Computed properties of Au2SnSSe2 (Cmc21)

Au2SnSSe2 was built from Ag2SnSSe2 (Cmc21) by replacing Ag by Au.

How was it computed?
The geometry is from r2SCAN (our DFT code, 500 eV cutoff) under symmetry constraints. Single-point runs followed with the hybrid HSE06 (our DFT code). Values from PBEsol (our DFT code) follow a separate relaxation.

Computing times, on virtual CPUs of a shared AMD EPYC server
Method | k-points | One run
r2SCAN (our DFT code) | 4×4×4 | 3.3 min on 1 CPU
PBEsol (our DFT code) | 4×4×4 | 99 s on 1 CPU
r2SCAN+D3(BJ)-ATM (our DFT code) | 4×4×4 | 98 s on 1 CPU
r2SCAN0 (VASP) | 2×2×2 | not given
HSE06 (our DFT code) | 2×2×2 | 74 s on 1 CPU
One run is the wall time to compute the 12-atom cell from scratch, at fixed geometry with those k-points, plus any analysis of its bands, orbitals and charges, which differs between methods.

An atom moved by 1.5 Å as the cell relaxed, so its bonds may not be those that it was built with. The cell's proportions changed by 28% as it relaxed. The formation energy's elemental references include the S8 molecule.

Where are the atoms?
data_Au2SnSSe2
_symmetry_space_group_name_H-M 'Cmc21'
_symmetry_Int_Tables_number 36
_cell_length_a 13.831
_cell_length_b 8.296
_cell_length_c 6.264
_cell_angle_alpha 90
_cell_angle_beta 90
_cell_angle_gamma 90
loop_
_atom_site_label
_atom_site_fract_x
_atom_site_fract_y
_atom_site_fract_z
S1 0 0.6338 0.3183
Se1 0.1621 0.2218 0.3394
Au1 0.1422 0.0026 0.0858
Sn1 0 0.3546 0.4287

What does the calculation predict?
Method | Band gap (eV) | Formation energy (eV/atom) | Volume per atom (Å³) | Harmonic-mean electron mass (m_e)
r2SCAN | 1.27 | −0.208 | 29.95 | 0.496
HSE06 | 1.89 | n/a | n/a | n/a
PBEsol | 0.60 | −0.092 | 28.80 | 0.397

In r2SCAN the gap is nearly direct; the valence edge is mainly Au d and Se p; the conduction edge is mainly Sn s, Se p and S p. r2SCAN0 typically makes a semiconductor's gap 0.7 eV too wide. The hybrid r2SCAN0 in the program VASP disagrees on the band gap, giving 2.81 eV. Local-orbital optB88-vdW in the program SIESTA has no result, as it relaxes the crystal to another structure.

What is known of its stability?
At 0 K, r2SCAN finds a vibration that is very soft or unstable.